Be3Zn3Se4Te2 (P3m1)

This crystal was derived from Cd3Zn3Se4Te2 (P3m1; itself made from ZnSe by substitution) by replacing Cd by Hg, then replacing Hg by Be.

Method
Structure relaxed by PBEsol in the program VASP. Also run on that structure: the hybrid HSE06 (VASP). Relaxed separately: the machine-learned potential SevenNet-0.

Computing times, on virtual CPUs of a shared Intel Xeon server
Method | k-points | One run
PBEsol (VASP) | 7×7×1 | 71 s on 1 CPU
r2SCAN (VASP) | 7×7×1 | 2.7 min on 2 CPUs
HLE17 (VASP) | 7×7×1 | 5.9 min on 1 CPU
HSE06 (VASP) | 4×4×1 | 4.3 min on 4 CPUs
SevenNet-0 | n/a | under 1 s on 1 CPU
One run is the wall time to compute the 12-atom cell from scratch, at fixed geometry with those k-points, plus any analysis of its bands, orbitals and charges, which differs between methods.

Spin-orbit coupling is left out of the properties listed below, though the crystal holds Te.

Structure
data_Be3Zn3Se4Te2
_symmetry_space_group_name_H-M 'P3m1'
_symmetry_Int_Tables_number 156
_cell_length_a 3.924
_cell_length_b 3.924
_cell_length_c 19.26
_cell_angle_alpha 90
_cell_angle_beta 90
_cell_angle_gamma 120
loop_
_atom_site_label
_atom_site_fract_x
_atom_site_fract_y
_atom_site_fract_z
Zn1 0 0 0.9991
Zn2 0.6667 0.3333 0.3175
Zn3 0.3333 0.6667 0.6795
Se1 0.3333 0.6667 0.0442
Se2 0.6667 0.3333 0.192
Se3 0.6667 0.3333 0.7248
Se4 0 0 0.8727
Be1 0.3333 0.6667 0.159
Be2 0 0 0.5013
Be3 0.6667 0.3333 0.8396
Te1 0 0 0.3763
Te2 0.3333 0.6667 0.544

Properties
Property | Method and value
Band gap (eV) | PBEsol gives 0.93, HSE06 gives 1.99
Formation energy (eV/atom) | PBEsol gives −0.549, SevenNet-0 gives −0.591
Volume per atom (Å³) | PBEsol gives 21.40, SevenNet-0 gives 22.24
Bulk modulus (GPa) | SevenNet-0 gives 62
Harmonic-mean electron mass (m_e) | PBEsol gives 0.147
Harmonic-mean hole mass (m_e) | PBEsol gives 0.32

In PBEsol the gap is direct; the valence edge is mainly Te p; the conduction edge is mainly Zn s and Se s.

Stability
At 0 K, SevenNet-0 finds no imaginary vibration in a supercell of 48 atoms.